Relaxed structures: TiNbF6

One point defect at a time was put into TiNbF6: Ti-on-Nb antisite; Ti interstitial. The perfect cell has 32 atoms. Its lattice was held, and the atoms relaxed.

TiNbF6 (Fm-3m), spin-polarized, relaxed in r2SCAN:
{"group": "Fm-3m", "cell": {"a": 8.047}, "sites": [["F", "24e", 0, 0, 0.2432], ["Nb", "4b", 0, 0, 0.5], ["Ti", "4a", 0, 0, 0]]}

TiNbF6 (Fm-3m), spin-polarized, relaxed in PBEsol:
{"group": "Fm-3m", "cell": {"a": 8.016}, "sites": [["F", "24e", 0, 0, 0.2449], ["Nb", "4b", 0, 0, 0.5], ["Ti", "4a", 0, 0, 0]]}

A neutral Ti-on-Nb antisite in TiNbF6 (Fm-3m), 32-atom cell, spin-polarized, relaxed in r2SCAN:
{"group": "Pm-3m", "cell": {"a": 8.047}, "sites": [["F", "6e", 0, 0, 0.2408], ["F", "6f", 0.2541, 0.5, 0.5], ["F", "12h", 0, 0.2545, 0.5], ["Nb", "3d", 0, 0, 0.5], ["Ti", "1a", 0, 0, 0], ["Ti", "1b", 0.5, 0.5, 0.5], ["Ti", "3c", 0, 0.5, 0.5]]}

A neutral Ti-on-Nb antisite in TiNbF6 (Fm-3m), 32-atom cell, spin-polarized, relaxed in PBEsol:
{"group": "Pm-3m", "cell": {"a": 8.016}, "sites": [["F", "6e", 0, 0, 0.2444], ["F", "6f", 0.2498, 0.5, 0.5], ["F", "12h", 0, 0.2543, 0.5], ["Nb", "3d", 0, 0, 0.5], ["Ti", "1a", 0, 0, 0], ["Ti", "1b", 0.5, 0.5, 0.5], ["Ti", "3c", 0, 0.5, 0.5]]}

A neutral Ti interstitial in TiNbF6 (Fm-3m), 32-atom cell, spin-polarized, relaxed in PBEsol:
{"group": "P-43m", "cell": {"a": 8.016}, "sites": [["F", "12i", 0.0068, 0.2381, 0.7619], ["F", "12i", 0.2486, 0.2486, 0.5049], ["Nb", "4e", 0.2502, 0.2502, 0.2502], ["Ti", "1a", 0, 0, 0], ["Ti", "4e", 0.2528, 0.2528, 0.7472]]}
